Relaxed structures: Ni

Films of Ni with (11-20) faces were cut to different thicknesses. Each has the bulk's composition, and bare surfaces. The in-plane lattice was held at the bulk's, and all atoms relaxed.

The (11-20) surface of Ni (P63/mmc), 3.7 Å film, spin-polarized, relaxed in PBE (VASP):
6
Lattice="4.0805 0 0 0 4.3043 0 0 0 15.4851" pbc="T T F"
Ni 3.06 0.684 6.595
Ni 1.02 3.62 6.595
Ni 1.02 1.484 7.743
Ni 3.06 2.821 7.743
Ni 3.06 0.684 8.89
Ni 1.02 3.62 8.89

The (11-20) surface of Ni (P63/mmc), 5.0 Å film, spin-polarized, relaxed in PBE (VASP):
8
Lattice="4.0805 0 0 0 4.3043 0 0 0 16.7276" pbc="T T F"
Ni 3.06 0.685 6.604
Ni 1.02 3.619 6.604
Ni 1.02 1.469 7.721
Ni 3.06 2.836 7.721
Ni 3.06 0.683 9.007
Ni 1.02 3.621 9.007
Ni 1.02 1.467 10.123
Ni 3.06 2.837 10.123

The (11-20) surface of Ni (P63/mmc), 6.2 Å film, spin-polarized, relaxed in PBE (VASP):
10
Lattice="4.0805 0 0 0 4.3043 0 0 0 17.9702" pbc="T T F"
Ni 3.06 0.691 6.603
Ni 1.02 3.613 6.603
Ni 1.02 1.454 7.706
Ni 3.06 2.85 7.706
Ni 3.06 0.728 8.985
Ni 1.02 3.576 8.985
Ni 1.02 1.454 10.264
Ni 3.06 2.85 10.264
Ni 3.06 0.691 11.368
Ni 1.02 3.613 11.368

The (11-20) surface of Ni (P63/mmc), 7.5 Å film, spin-polarized, relaxed in PBE (VASP):
12
Lattice="4.0805 0 0 0 4.3043 0 0 0 19.2127" pbc="T T F"
Ni 3.06 0.684 6.611
Ni 1.02 3.62 6.611
Ni 1.02 1.463 7.725
Ni 3.06 2.841 7.725
Ni 3.06 0.717 8.979
Ni 1.02 3.587 8.979
Ni 1.02 1.435 10.234
Ni 3.06 2.87 10.234
Ni 3.06 0.689 11.488
Ni 1.02 3.615 11.488
Ni 1.02 1.468 12.602
Ni 3.06 2.837 12.602
